Ba2GaAsP (Pmmn)

The starting structure is a calculated one from the Alexandria database (agm005002332).

Our DFT code relaxed the cell in r2SCAN, with our DFT code's soft PAW datasets, plane waves to 500 eV, Gaussian smearing of 0.1 eV. That geometry also served for the hybrid HSE06 (VASP). A copy was also relaxed with PBEsol (our DFT code) and the machine-learned potential SevenNet-0.

Computing times, on virtual CPUs of a shared AMD EPYC server
Method | k-points | One run
r2SCAN (our DFT code) | 8×4×4 | 1.7 min on 1 CPU
r2SCAN (VASP) | 8×4×4 | not given
PBEsol (our DFT code) | 8×4×4 | 61 s on 1 CPU
rMS-RPBEl (VASP) | 8×4×4 | not given
r2SCAN+SOC (our DFT code) | 8×4×4 | 97 s on 4 CPUs
HSE06 (VASP) | 8×4×4 | not given
SevenNet-0 | n/a | under 1 s on 1 CPU
One run is the wall time to compute the 10-atom cell from scratch, at fixed geometry with those k-points, plus any analysis of its bands, orbitals and charges, which differs between methods. HSE06 (VASP) takes its exact exchange from every second k-point along each axis.

The formation energy's elemental references include orthorhombic P. HSE06 tends to make a metal's bands too wide and its moments too large, so a GGA is often nearer to measurement. The density of states is a broadened average over interpolated bands, and can be 20% or more from the value at the Fermi level itself.

Formation energy (eV/atom): r2SCAN gives −1.045, PBEsol gives −0.887, SevenNet-0 gives −0.947
Volume per atom (Å³): r2SCAN gives 31.06, PBEsol gives 29.50, SevenNet-0 gives 31.22
Bulk modulus (GPa): PBEsol gives 37, SevenNet-0 gives 29
Density of states at E_F (states/eV per atom): r2SCAN gives 0.35, HSE06 gives 0.28, PBEsol gives 0.39
Highest phonon at Γ (cm⁻¹): PBEsol gives 262, SevenNet-0 gives 211

It has no band gap in r2SCAN. It has none in HSE06 either.

At 0 K, PBEsol finds no imaginary vibration at the zone centre.

Orthorhombic, Pmmn (No. 59, origin choice 1), with a = 4.538 Å, b = 8.596 Å, c = 7.962 Å
P 2b (0, 1/2, 0.456)
Ga 2a (0, 0, 0.416)
As 2a (0, 0, 0.112)
Ba 4e (0, 0.236, 0.765)